NbMoWSe6 (Cm)

This crystal was modelled from NbMo2Se6 (Cm; itself made from MoSe2 by substitution) by replacing 50% of the Mo by W in an ordered pattern.

How was it computed?
Structure relaxed by r2SCAN+D3(BJ) in our DFT code. Also run on that structure: the hybrid HSE06+D3(BJ) (our DFT code) and the hybrid HSE03 (our DFT code). Relaxed separately: rVV10 (our DFT code).

Computing times, on virtual CPUs of a shared AMD EPYC server
Method | k-points | One run
r2SCAN+D3(BJ) (our DFT code) | 9×9×9 | 5.3 min on 6 CPUs
r2SCAN+D3(BJ) (VASP) | 9×9×9 | not given
rVV10 (our DFT code) | 9×9×9 | 4.4 min on 2 CPUs
TM (VASP) | 9×9×9 | not given
r2SCAN (our DFT code) | 9×9×9 | 3.2 min on 2 CPUs
HSE06+D3(BJ) (our DFT code) | 9×9×9 | 5.2 min on 16 CPUs
HSE03 (our DFT code) | 9×9×9 | 3.8 min on 16 CPUs
One run is the wall time to compute the 9-atom cell from scratch, at fixed geometry with those k-points, plus any analysis of its bands, orbitals and charges, which differs between methods.

HSE06+D3(BJ) tends to make a metal's bands too wide and its moments too large, so a GGA is often nearer to measurement. HSE03 tends to make a metal's bands too wide and its moments too large, so a GGA is often nearer to measurement. HSE03 is the screened hybrid HSE with about the range that was first printed for it, which is shorter than HSE06's. The density of states is a broadened average over interpolated bands, and can be 20% or more from the value at the Fermi level itself. The k-mesh alone can make changes of about 3% in the density of states, so its trend here is hardly resolved.

What does the calculation predict?
Method | Formation energy (eV/atom) | Volume per atom (Å³) | Density of states within 0.4 eV of E_F (states/eV per atom)
r2SCAN+D3(BJ) | −0.780 | 20.83 | 0.36
HSE06+D3(BJ) | n/a | n/a | 0.27
rVV10 | −0.615 | 21.70 | 0.42
HSE03 | n/a | n/a | 0.30

It has no band gap in r2SCAN+D3(BJ), and the states at the Fermi level are mainly Nb d, Se p and W d. It has none in HSE06+D3(BJ) or HSE03 either. The tight-binding model GFN1-xTB disagrees on the volume per atom, giving 18.37 Å³.

Where are the atoms?
The crystal is monoclinic, Cm (No. 8), with a = 12.895 Å, b = 3.363 Å, c = 10.066 Å, β = 120.8°. Its sites are Se 2a (0.4437, 0, 0.1440), 2a (0.6720, 0, 0.0874), 2a (0.1081, 0, 0.4733), 2a (0.3373, 0, 0.4175), 2a (0.7692, 0, 0.8012), 2a (0.0030, 0, 0.7445); Nb 2a (0.4420, 0, 0.8851); W 2a (0.1136, 0, 0.2272); Mo 2a (0.7765, 0, 0.5534).